Computed properties of K2TlIn3Br6 (C2)

K2TlIn3Br6 was derived from KTl2Br3 (Immm) by replacing 75% of the Tl by In in an ordered pattern.

r2SCAN: meta-GGA DFT (our DFT code), gave the structure
HSE06: hybrid DFT (our DFT code), at the r2SCAN geometry
PBEsol: plane-wave DFT (our DFT code), relaxed for itself

Computing times, on virtual CPUs of a shared AMD EPYC server
Method | k-points | One run
r2SCAN (our DFT code) | 4×4×4 | 1.7 min on 1 CPU
PBEsol (our DFT code) | 4×4×4 | 61 s on 1 CPU
revTPSS (VASP) | 4×4×4 | not given
HSE06 (our DFT code) | 2×2×2 | 56 s on 1 CPU
DSH (VASP) | 2×2×2 | not given
One run is the wall time to compute the 12-atom cell from scratch, at fixed geometry with those k-points, plus any analysis of its bands, orbitals and charges, which differs between methods. One run of DSH (VASP) leaves out the run for its permittivity.

Spin-orbit coupling is left out of the properties listed below, though the crystal holds Tl. The formation energy's elemental references include the Br2 molecule.

Property | r2SCAN | HSE06 | PBEsol
Band gap (eV) | 2.48 | 2.87 | 1.97
Formation energy (eV/atom) | −1.270 | n/a | −1.106
Volume per atom (Å³) | 36.52 | n/a | 34.78
Long-wavelength refractive index | 2.05 | n/a | 2.20

In r2SCAN the gap is nearly direct in this ordered cell; the valence edge is mainly Br p and In s. The hybrid DSH in the program VASP disagrees on the band gap, giving 3.59 eV.

At 0 K, r2SCAN finds it unstable, with imaginary vibration at the zone centre (down to 30i cm⁻¹).

data_K2TlIn3Br6
_symmetry_space_group_name_H-M 'C2'
_symmetry_Int_Tables_number 5
_cell_length_a 8.107
_cell_length_b 14.141
_cell_length_c 8.107
_cell_angle_alpha 90
_cell_angle_beta 109.42
_cell_angle_gamma 90
loop_
_atom_site_label
_atom_site_fract_x
_atom_site_fract_y
_atom_site_fract_z
K1 0 0 0
K2 0 0.5001 0.5
Br1 0.2486 0.4993 0.2485
Br2 0.2516 0.1633 0.2493
Br3 0.2497 0.8372 0.25
In1 0 0.834 0.5
In2 0 0.3331 0
In3 0 0.6659 0
Tl1 0 0.1675 0.5